Relaxed structures: SnGe6Pb

Biaxial strain was applied to SnGe6Pb in the (0001) plane. Positive strain is tensile. Indices refer to the conventional cell of the ordered crystal (P3m1). The atoms and the rest of the lattice relaxed, so that the only stress is the imposed one.

SnGe6Pb (P3m1), relaxed in AM05 (VASP):
{"group": "P3m1", "cell": {"a": 4.208, "c": 13.946}, "sites": [["Ge", "1a", 0, 0, 0.4092], ["Ge", "1a", 0, 0, 0.5865], ["Ge", "1a", 0, 0, 0.9023], ["Ge", "1b", "1/3", "2/3", 0.6411], ["Ge", "1c", "2/3", "1/3", 0.176], ["Ge", "1c", "2/3", "1/3", 0.3543], ["Pb", "1a", 0, 0, 0.097], ["Sn", "1b", "1/3", "2/3", 0.8336]]}

SnGe6Pb (P3m1), relaxed in r2SCAN (VASP):
{"group": "P3m1", "cell": {"a": 4.203, "c": 13.882}, "sites": [["Ge", "1a", 0, 0, 0.4088], ["Ge", "1a", 0, 0, 0.5862], ["Ge", "1a", 0, 0, 0.9024], ["Ge", "1b", "1/3", "2/3", 0.641], ["Ge", "1c", "2/3", "1/3", 0.1756], ["Ge", "1c", "2/3", "1/3", 0.3538], ["Pb", "1a", 0, 0, 0.098], ["Sn", "1b", "1/3", "2/3", 0.8341]]}

SnGe6Pb (P3m1), +0.75% biaxial strain in the (0001) plane, relaxed in LDA (GPAW):
{"group": "P3m1", "cell": {"a": 4.174, "c": 13.679}, "sites": [["Ge", "1a", 0, 0, 0.4086], ["Ge", "1a", 0, 0, 0.587], ["Ge", "1a", 0, 0, 0.9026], ["Ge", "1b", "1/3", "2/3", 0.6411], ["Ge", "1c", "2/3", "1/3", 0.1747], ["Ge", "1c", "2/3", "1/3", 0.3542], ["Pb", "1a", 0, 0, 0.0975], ["Sn", "1b", "1/3", "2/3", 0.8344]]}

SnGe6Pb (P3m1), +1.5% biaxial strain in the (0001) plane, relaxed in LDA (GPAW):
{"group": "P3m1", "cell": {"a": 4.205, "c": 13.622}, "sites": [["Ge", "1a", 0, 0, 0.4082], ["Ge", "1a", 0, 0, 0.5873], ["Ge", "1a", 0, 0, 0.9022], ["Ge", "1b", "1/3", "2/3", 0.6408], ["Ge", "1c", "2/3", "1/3", 0.1739], ["Ge", "1c", "2/3", "1/3", 0.3544], ["Pb", "1a", 0, 0, 0.0981], ["Sn", "1b", "1/3", "2/3", 0.835]]}

SnGe6Pb (P3m1), +2.25% biaxial strain in the (0001) plane, relaxed in LDA (GPAW):
{"group": "P3m1", "cell": {"a": 4.236, "c": 13.564}, "sites": [["Ge", "1a", 0, 0, 0.4077], ["Ge", "1a", 0, 0, 0.5877], ["Ge", "1a", 0, 0, 0.9018], ["Ge", "1b", "1/3", "2/3", 0.6403], ["Ge", "1c", "2/3", "1/3", 0.1734], ["Ge", "1c", "2/3", "1/3", 0.3549], ["Pb", "1a", 0, 0, 0.0987], ["Sn", "1b", "1/3", "2/3", 0.8355]]}

SnGe6Pb (P3m1), +2.25% biaxial strain in the (0001) plane, relaxed in AM05 (VASP):
{"group": "P3m1", "cell": {"a": 4.303, "c": 13.775}, "sites": [["Ge", "1a", 0, 0, 0.4079], ["Ge", "1a", 0, 0, 0.5876], ["Ge", "1a", 0, 0, 0.9012], ["Ge", "1b", "1/3", "2/3", 0.6399], ["Ge", "1c", "2/3", "1/3", 0.1742], ["Ge", "1c", "2/3", "1/3", 0.3553], ["Pb", "1a", 0, 0, 0.0988], ["Sn", "1b", "1/3", "2/3", 0.8352]]}

SnGe6Pb (P3m1), +2.25% biaxial strain in the (0001) plane, relaxed in r2SCAN (VASP):
{"group": "P3m1", "cell": {"a": 4.298, "c": 13.76}, "sites": [["Ge", "1a", 0, 0, 0.408], ["Ge", "1a", 0, 0, 0.5871], ["Ge", "1a", 0, 0, 0.9013], ["Ge", "1b", "1/3", "2/3", 0.6404], ["Ge", "1c", "2/3", "1/3", 0.1739], ["Ge", "1c", "2/3", "1/3", 0.3543], ["Pb", "1a", 0, 0, 0.0993], ["Sn", "1b", "1/3", "2/3", 0.8356]]}

SnGe6Pb (P3m1), +2.25% biaxial strain in the (0001) plane, other dimensions held, relaxed in LDA (GPAW):
{"group": "P3m1", "cell": {"a": 4.236, "c": 13.733}, "sites": [["Ge", "1a", 0, 0, 0.4083], ["Ge", "1a", 0, 0, 0.5871], ["Ge", "1a", 0, 0, 0.9023], ["Ge", "1b", "1/3", "2/3", 0.6409], ["Ge", "1c", "2/3", "1/3", 0.1738], ["Ge", "1c", "2/3", "1/3", 0.3542], ["Pb", "1a", 0, 0, 0.0982], ["Sn", "1b", "1/3", "2/3", 0.8352]]}
